Computed properties of LaPt2Al2 (P4/mmm)

This crystal was derived from LaPt2Zn2 (P4/mmm) by replacing Zn by Al.

The geometry is from r2SCAN (our DFT code, 500 eV cutoff) under symmetry constraints. Values from PBEsol (our DFT code) follow a separate relaxation.

Computing times, on virtual CPUs of a shared AMD EPYC server
Method | k-points | One run
r2SCAN (our DFT code) | 9×9×7 | 30 s on 1 CPU
PBEsol (our DFT code) | 9×9×7 | 24 s on 1 CPU
MS2 (GPAW) | 9×9×7 | not given
HISS (our DFT code) | 7×7×6 | 47 s on 2 CPUs
HSE06 (our DFT code) | 7×7×6 | 47 s on 2 CPUs
One run is the wall time to compute the 5-atom cell from scratch, at fixed geometry with those k-points, plus any analysis of its bands, orbitals and charges, which differs between methods.

The plasma energy is the unscreened one, from the bands' slopes on the Fermi surface, which was sampled on a fine grid of its own, and not on the k-mesh. It is not the plasmon's energy, which is shifted by transitions between bands. Among metals that have been measured, Drude fits to optical data mostly come within 10% of such values for simple and noble metals. They are up to about 40% lower for transition metals and their compounds, and lower still for strongly correlated ones. The mean over directions is a root mean square, and can be far from the value in any one direction: here the values in the basal plane and along c differ by a factor of up to 1.9. Spin-orbit coupling can matter with Pt: in tests on metals with 5d elements, it lowered the plasma energy by 5% typically and 17% at most. The resistivity is only the part that phonons cause in a perfect, ordered crystal, by the Boltzmann equation with harmonic phonons and no thermal expansion. In tests, half of 74 compounds measured 1.1 to 2 times r2SCAN's value, or 1.2 to 2.1 times PBEsol's, in part from their defects. A quarter measured more, carbides often several times as much, and a few about a third less than was computed. Spin-orbit coupling is left out, and can matter with Pt: in tests with Ta, W, Re, Ir and Pt, leaving it out put the resistivity 4 to 36% low. The mean over directions is the inverse of the mean conductivity, and is near a polycrystal's value.

The crystal is tetragonal (P4/mmm). Its primitive cell in JSON:
{"lattice_angstrom": [[4.2109, 0.0, 0.0], [0.0, 4.2109, 0.0], [0.0, 0.0, 5.5755]], "species": ["Al", "Al", "La", "Pt", "Pt"], "fractional": [[0.0, 0.5, 0.5], [0.5, 0.0, 0.5], [0.0, 0.0, 0.0], [0.5, 0.5, 0.2416], [0.5, 0.5, 0.7584]]}

Property | Method and value
Formation energy (eV/atom) | r2SCAN gives −1.123, PBEsol gives −1.016
Volume per atom (Å³) | r2SCAN gives 19.77, PBEsol gives 19.41
Resistivity from phonons at 300 K (mean over directions), in μΩ cm | r2SCAN gives 24.1, PBEsol gives 21.7
Drude plasma energy (mean over directions), in eV | r2SCAN gives 5.88, PBEsol gives 5.76

It has no band gap in r2SCAN. It has none in HISS or HSE06 either.

At 0 K, r2SCAN finds no imaginary vibration in a supercell of 90 atoms.